Relaxed structures: Lu2CdS4

In Lu2CdS4, one Lu atom in 8 was replaced by Ti, In or Hf. All runs used one cell of 28 atoms, in which the atoms and the lattice relaxed.

Lu2CdS4 (I41/amd), relaxed in PBEsol (VASP):
{"group": "I4_1/amd", "origin": 2, "cell": {"a": 7.747, "c": 10.948}, "sites": [["Cd", "4b", 0, 0.25, 0.375], ["Lu", "8c", 0, 0, 0], ["S", "16h", 0, 0.0165, 0.7581]]}

Ti substituting for Lu in Lu2CdS4 (I41/amd), 1 in 8, spin-polarized, relaxed in PBEsol (VASP):
{"group": "P2/m", "cell": {"a": 7.673, "b": 7.718, "c": 10.858, "beta": 90.48}, "sites": [["Cd", "2m", 0.2491, 0, 0.1271], ["Cd", "2n", 0.2512, 0.5, 0.379], ["Lu", "1b", 0, 0.5, 0], ["Lu", "1e", 0.5, 0.5, 0], ["Lu", "1g", 0.5, 0, 0.5], ["Lu", "4o", 0.2446, 0.2486, 0.7462], ["S", "2m", 0.0069, 0, 0.7281], ["S", "2m", 0.4798, 0, 0.7414], ["S", "2n", 0.0138, 0.5, 0.7577], ["S", "2n", 0.4803, 0.5, 0.7542], ["S", "4o", 0.2357, 0.2235, 0.503], ["S", "4o", 0.2494, 0.2641, 0.9902], ["Ti", "1c", 0, 0, 0.5]]}

In substituting for Lu in Lu2CdS4 (I41/amd), 1 in 8, relaxed in PBEsol (VASP):
{"group": "P2/m", "cell": {"a": 7.744, "b": 7.745, "c": 10.938, "beta": 90.01}, "sites": [["Cd", "2m", 0.2495, 0, 0.1268], ["Cd", "2n", 0.2474, 0.5, 0.3758], ["In", "1c", 0, 0, 0.5], ["Lu", "1b", 0, 0.5, 0], ["Lu", "1e", 0.5, 0.5, 0], ["Lu", "1g", 0.5, 0, 0.5], ["Lu", "4o", 0.2502, 0.2506, 0.7502], ["S", "2m", 0.0161, 0, 0.7399], ["S", "2m", 0.4828, 0, 0.7419], ["S", "2n", 0.0171, 0.5, 0.7586], ["S", "2n", 0.4842, 0.5, 0.7574], ["S", "4o", 0.2483, 0.2325, 0.5077], ["S", "4o", 0.2499, 0.266, 0.9921]]}

Hf substituting for Lu in Lu2CdS4 (I41/amd), 1 in 8, spin-polarized, relaxed in PBEsol (VASP):
{"group": "P2/m", "cell": {"a": 7.702, "b": 7.74, "c": 10.895, "beta": 90.35}, "sites": [["Cd", "2m", 0.2527, 0, 0.1246], ["Cd", "2n", 0.2501, 0.5, 0.3741], ["Hf", "1c", 0, 0, 0.5], ["Lu", "1b", 0, 0.5, 0], ["Lu", "1e", 0.5, 0.5, 0], ["Lu", "1g", 0.5, 0, 0.5], ["Lu", "4o", 0.2475, 0.2492, 0.7489], ["S", "2m", 0.0088, 0, 0.7334], ["S", "2m", 0.4808, 0, 0.7407], ["S", "2n", 0.0166, 0.5, 0.7579], ["S", "2n", 0.4806, 0.5, 0.7554], ["S", "4o", 0.2403, 0.2278, 0.5045], ["S", "4o", 0.2496, 0.2653, 0.991]]}
